Relaxed structures: SrLiAs

In SrLiAs, every As atom was replaced by P or Sb. Each began in the structure of SrLiAs, and the atoms and the lattice relaxed within its symmetry.

SrLiAs (P63/mmc), relaxed in PBEsol (VASP):
{"group": "P6_3/mmc", "cell": {"a": 4.464, "c": 8.04}, "sites": [["As", "2d", "1/3", "2/3", 0.75], ["Li", "2c", "1/3", "2/3", 0.25], ["Sr", "2a", 0, 0, 0]]}

SrLiAs (P63/mmc), relaxed in LDA (GPAW):
{"group": "P6_3/mmc", "cell": {"a": 4.414, "c": 7.937}, "sites": [["As", "2d", "1/3", "2/3", 0.75], ["Li", "2c", "1/3", "2/3", 0.25], ["Sr", "2a", 0, 0, 0]]}

SrLiAs (P63/mmc), relaxed in optPBE-vdW (VASP):
{"group": "P6_3/mmc", "cell": {"a": 4.508, "c": 8.216}, "sites": [["As", "2d", "1/3", "2/3", 0.75], ["Li", "2c", "1/3", "2/3", 0.25], ["Sr", "2a", 0, 0, 0]]}

SrLiAs (P63/mmc), relaxed in r2SCAN0 (VASP):
{"group": "P6_3/mmc", "cell": {"a": 4.469, "c": 8.173}, "sites": [["As", "2d", "1/3", "2/3", 0.75], ["Li", "2c", "1/3", "2/3", 0.25], ["Sr", "2a", 0, 0, 0]]}

SrLiP (P63/mmc), relaxed in PBEsol (VASP):
{"group": "P6_3/mmc", "cell": {"a": 4.345, "c": 7.915}, "sites": [["Li", "2c", "1/3", "2/3", 0.25], ["P", "2d", "1/3", "2/3", 0.75], ["Sr", "2a", 0, 0, 0]]}

SrLiP (P63/mmc), relaxed in optPBE-vdW (VASP):
{"group": "P6_3/mmc", "cell": {"a": 4.382, "c": 8.073}, "sites": [["Li", "2c", "1/3", "2/3", 0.25], ["P", "2d", "1/3", "2/3", 0.75], ["Sr", "2a", 0, 0, 0]]}

SrLiP (P63/mmc), relaxed in r2SCAN0 (VASP):
{"group": "P6_3/mmc", "cell": {"a": 4.361, "c": 8.037}, "sites": [["Li", "2c", "1/3", "2/3", 0.25], ["P", "2d", "1/3", "2/3", 0.75], ["Sr", "2a", 0, 0, 0]]}

SrLiP (P63/mmc), relaxed in WC (SIESTA):
{"group": "P6_3/mmc", "cell": {"a": 4.373, "c": 7.897}, "sites": [["Li", "2c", "1/3", "2/3", 0.25], ["P", "2d", "1/3", "2/3", 0.75], ["Sr", "2a", 0, 0, 0]]}

SrLiSb (P63/mmc), unstable to distortion according to a learned potential, relaxed in PBEsol (VASP):
{"group": "P6_3/mmc", "cell": {"a": 4.767, "c": 8.291}, "sites": [["Li", "2c", "1/3", "2/3", 0.25], ["Sb", "2d", "1/3", "2/3", 0.75], ["Sr", "2a", 0, 0, 0]]}

SrLiSb (P63/mmc), unstable to distortion according to a learned potential, relaxed in LDA (GPAW):
{"group": "P6_3/mmc", "cell": {"a": 4.703, "c": 8.174}, "sites": [["Li", "2c", "1/3", "2/3", 0.25], ["Sb", "2d", "1/3", "2/3", 0.75], ["Sr", "2a", 0, 0, 0]]}

SrLiSb (P63/mmc), unstable to distortion according to a learned potential, relaxed in optPBE-vdW (VASP):
{"group": "P6_3/mmc", "cell": {"a": 4.811, "c": 8.501}, "sites": [["Li", "2c", "1/3", "2/3", 0.25], ["Sb", "2d", "1/3", "2/3", 0.75], ["Sr", "2a", 0, 0, 0]]}

SrLiSb (P63/mmc), unstable to distortion according to a learned potential, relaxed in r2SCAN (GPAW):
{"group": "P6_3/mmc", "cell": {"a": 4.797, "c": 8.492}, "sites": [["Li", "2c", "1/3", "2/3", 0.25], ["Sb", "2d", "1/3", "2/3", 0.75], ["Sr", "2a", 0, 0, 0]]}

SrLiSb (P63/mmc), unstable to distortion according to a learned potential, relaxed in r2SCAN0 (VASP):
{"group": "P6_3/mmc", "cell": {"a": 4.78, "c": 8.482}, "sites": [["Li", "2c", "1/3", "2/3", 0.25], ["Sb", "2d", "1/3", "2/3", 0.75], ["Sr", "2a", 0, 0, 0]]}

SrLiSb (P63/mmc), unstable to distortion according to a learned potential, relaxed in WC (SIESTA):
{"group": "P6_3/mmc", "cell": {"a": 4.793, "c": 8.249}, "sites": [["Li", "2c", "1/3", "2/3", 0.25], ["Sb", "2d", "1/3", "2/3", 0.75], ["Sr", "2a", 0, 0, 0]]}

SrLiP (P63/mmc), held on the lattice of SrLiAs, relaxed in PBEsol (VASP):
{"group": "P6_3/mmc", "cell": {"a": 4.464, "c": 8.04}, "sites": [["Li", "2c", "1/3", "2/3", 0.25], ["P", "2d", "1/3", "2/3", 0.75], ["Sr", "2a", 0, 0, 0]]}

SrLiP (P63/mmc), held on the lattice of SrLiAs, relaxed in optPBE-vdW (VASP):
{"group": "P6_3/mmc", "cell": {"a": 4.508, "c": 8.216}, "sites": [["Li", "2c", "1/3", "2/3", 0.25], ["P", "2d", "1/3", "2/3", 0.75], ["Sr", "2a", 0, 0, 0]]}

SrLiP (P63/mmc), held on the lattice of SrLiAs, relaxed in r2SCAN (GPAW):
{"group": "P6_3/mmc", "cell": {"a": 4.492, "c": 8.188}, "sites": [["Li", "2c", "1/3", "2/3", 0.25], ["P", "2d", "1/3", "2/3", 0.75], ["Sr", "2a", 0, 0, 0]]}

SrLiP (P63/mmc), held on the lattice of SrLiAs, relaxed in r2SCAN0 (VASP):
{"group": "P6_3/mmc", "cell": {"a": 4.469, "c": 8.173}, "sites": [["Li", "2c", "1/3", "2/3", 0.25], ["P", "2d", "1/3", "2/3", 0.75], ["Sr", "2a", 0, 0, 0]]}

SrLiP (P63/mmc), held on the lattice of SrLiAs, relaxed in HSE06 (VASP):
{"group": "P6_3/mmc", "cell": {"a": 4.477, "c": 8.187}, "sites": [["Li", "2c", "1/3", "2/3", 0.25], ["P", "2d", "1/3", "2/3", 0.75], ["Sr", "2a", 0, 0, 0]]}

SrLiP (P63/mmc), held on the lattice of SrLiAs, relaxed in WC (SIESTA):
{"group": "P6_3/mmc", "cell": {"a": 4.489, "c": 8.013}, "sites": [["Li", "2c", "1/3", "2/3", 0.25], ["P", "2d", "1/3", "2/3", 0.75], ["Sr", "2a", 0, 0, 0]]}
